Relaxed structures: InMnTiS3

One point defect at a time was put into InMnTiS3: S-on-Ti antisite; Mn-on-Ti antisite. The perfect cell has 36 atoms. Its lattice was held, and the atoms relaxed.

InMnTiS3 (Cmcm), spin-polarized, not the ground state, relaxed in r2SCAN (doubtful):
{"group": "Cmcm", "cell": {"a": 3.601, "b": 13.465, "c": 9.836}, "sites": [["In", "4c", 0, 0.2786, 0.25], ["Mn", "4c", 0, 0.4242, 0.75], ["S", "4c", 0, 0.0439, 0.75], ["S", "8f", 0, 0.3733, 0.5238], ["Ti", "4a", 0, 0, 0]]}

A neutral S-on-Ti antisite in InMnTiS3 (Cmcm), 36-atom cell, spin-polarized, not the ground state, relaxed in r2SCAN (doubtful):
{"group": "C2/m", "cell": {"a": 13.465, "b": 10.804, "c": 9.836, "beta": 90.0}, "sites": [["In", "4i", 0.2345, 0.5, 0.7819], ["In", "8j", 0.2269, 0.1716, 0.7309], ["Mn", "4i", 0.0734, 0.5, 0.2526], ["Mn", "8j", 0.0555, 0.1617, 0.2424], ["S", "2a", 0, 0, 0], ["S", "4i", 0.0681, 0, 0.717], ["S", "4i", 0.1277, 0.5, 0.4756], ["S", "4i", 0.1277, 0.5, 0.0292], ["S", "8j", 0.0494, 0.3383, 0.7496], ["S", "8j", 0.1221, 0.1643, 0.0239], ["S", "8j", 0.1244, 0.1701, 0.4601], ["Ti", "2c", 0, 0, 0.5], ["Ti", "4g", 0, 0.3369, 0], ["Ti", "4h", 0, 0.3369, 0.5]]}

A neutral S-on-Ti antisite in InMnTiS3 (Cmcm), 36-atom cell, spin-polarized, not the ground state, relaxed in PBEsol:
{"group": "C2/m", "cell": {"a": 12.804, "b": 10.166, "c": 9.457, "beta": 90.0}, "sites": [["In", "4i", 0.2412, 0.5, 0.7446], ["In", "8j", 0.2351, 0.1634, 0.7549], ["Mn", "4i", 0.0889, 0.5, 0.2485], ["Mn", "8j", 0.0902, 0.1754, 0.26], ["S", "2a", 0, 0, 0], ["S", "4i", 0.0284, 0, 0.7468], ["S", "4i", 0.1348, 0.5, 0.4807], ["S", "4i", 0.1382, 0.5, 0.016], ["S", "8j", 0.0375, 0.3367, 0.7499], ["S", "8j", 0.1266, 0.1636, 0.0233], ["S", "8j", 0.1349, 0.1673, 0.4894], ["Ti", "2c", 0, 0, 0.5], ["Ti", "4g", 0, 0.342, 0], ["Ti", "4h", 0, 0.3339, 0.5]]}

A neutral Mn-on-Ti antisite in InMnTiS3 (Cmcm), 36-atom cell, spin-polarized, not the ground state, relaxed in r2SCAN (doubtful):
{"group": "C2/m", "cell": {"a": 13.465, "b": 10.804, "c": 9.836, "beta": 90.0}, "sites": [["In", "4i", 0.2219, 0.5, 0.7355], ["In", "8j", 0.2179, 0.1641, 0.7695], ["Mn", "2a", 0, 0, 0], ["Mn", "4i", 0.08, 0.5, 0.2487], ["Mn", "8j", 0.0804, 0.1717, 0.2541], ["S", "4i", 0.0383, 0, 0.7455], ["S", "4i", 0.1259, 0.5, 0.4762], ["S", "4i", 0.1268, 0.5, 0.0212], ["S", "8j", 0.042, 0.3344, 0.7498], ["S", "8j", 0.1274, 0.1667, 0.4802], ["S", "8j", 0.1292, 0.1744, 0.0273], ["Ti", "2c", 0, 0, 0.5], ["Ti", "4g", 0, 0.3336, 0], ["Ti", "4h", 0, 0.3318, 0.5]]}

A neutral Mn-on-Ti antisite in InMnTiS3 (Cmcm), 36-atom cell, spin-polarized, not the ground state, relaxed in PBEsol:
{"group": "C2/m", "cell": {"a": 12.804, "b": 10.166, "c": 9.457, "beta": 90.0}, "sites": [["In", "4i", 0.2392, 0.5, 0.7499], ["In", "8j", 0.2374, 0.1653, 0.7525], ["Mn", "2a", 0, 0, 0], ["Mn", "4i", 0.0882, 0.5, 0.2506], ["Mn", "8j", 0.0887, 0.1691, 0.2523], ["S", "4i", 0.0331, 0, 0.755], ["S", "4i", 0.1341, 0.5, 0.0177], ["S", "4i", 0.1342, 0.5, 0.4827], ["S", "8j", 0.0367, 0.3338, 0.7501], ["S", "8j", 0.1296, 0.1598, 0.0188], ["S", "8j", 0.1347, 0.1661, 0.4851], ["Ti", "2c", 0, 0, 0.5], ["Ti", "4g", 0, 0.3321, 0], ["Ti", "4h", 0, 0.3325, 0.5]]}
